Computed properties of Zr3TiPb2O4 (Amm2)

Zr3TiPb2O4 was derived from Zr2PbO2 (I4/mmm) by replacing 25% of the Zr by Ti in an ordered pattern.

Method
The DFT code relaxed the cell in r2SCAN, with the DFT code's soft PAW datasets, plane waves to 500 eV, Gaussian smearing of 0.1 eV. A copy was also relaxed with the hybrid HSE06 and PBEsol.

Computing times, on virtual CPUs of a shared AMD EPYC server
Method | k-points | One run
r2SCAN | 6×6×6 | 2.8 min on 1 CPU
PBEsol | 6×6×6 | 77 s on 1 CPU
r2SCAN+rVV10 | 6×6×6 | 1.9 min on 1 CPU
HSE06 | 6×6×6 | 1.7 min on 8 CPUs
PBEsol+DMFT (w2dynamics) | 8×6×8 | not given
One run is the wall time to compute the 10-atom cell from scratch, at fixed geometry with those k-points, plus any analysis of its bands, orbitals and charges, which differs between methods. DMFT's k-points and times are for primitive cells, which can have fewer atoms, and one run covers its bands and all the iterations of its loop.

r2SCAN tends to overstate a metal's moments. HSE06 tends to make a metal's bands too wide and its moments too large, so a GGA is often nearer to measurement. The density of states is a broadened average over interpolated bands, and can be 20% or more from the value at the Fermi level itself. Bulk Zr3TiPb2O4 was computed with parallel spins. At its relaxed geometry under PBEsol, the lower of two antiparallel starts ends within 15 meV per magnetic atom, so the true order is left open. That test may not hold for r2SCAN, which finds much larger moments.

Structure
The crystal is orthorhombic (Amm2). Its primitive cell in fractional coordinates:
a, b, c = 5.16, 5.158, 6.613 Å; α, β, γ = 112.95°, 90°, 90°
O 0.75 0.5001 0.5
O 0.25 0.9999 0.5
O 0.75 0.9999 0.5
O 0.25 0.5001 0.5
Ti 0 0.3427 0.6853
Zr 0.5 0.8428 0.6856
Zr 0.5 0.1591 0.3182
Zr 0 0.6606 0.3211
Pb 0 0.9975 0.995
Pb 0.5 0.4974 0.9948

Properties
Method | Formation energy (eV/atom) | Spin moment per atom (μB) | Volume per atom (Å³) | Density of states within 0.4 eV of E_F (states/eV per atom)
r2SCAN | −2.224 | 0.18 | 16.21 | 0.38
HSE06 | −2.133 | 0.18 | 16.29 | 0.22
PBEsol | n/a | 0.07 | n/a | 0.54

It has no band gap in r2SCAN, and the states at the Fermi level are mainly Zr d and Ti d. It has none in HSE06 either. Dynamical mean-field theory (PBEsol+DMFT in w2dynamics; U = 4.6 eV and J = 0.57 eV on Ti d; a static U of 8 eV on O p) describes the paramagnet at 600 K. Such results depend on U and J, and some true Mott insulators stay metals. The paramagnet is a bad metal, in which d electrons of Ti scatter too strongly to form quasiparticles, so it has no mass enhancement. It has unscreened d moments of up to 1.6 μB.

Stability
At 0 K, r2SCAN finds no imaginary vibration at the zone centre. Its r2SCAN energy of mixing from Zr2PbO2 and Ti2PbO2 in the I4/mmm structure is −7 meV/atom.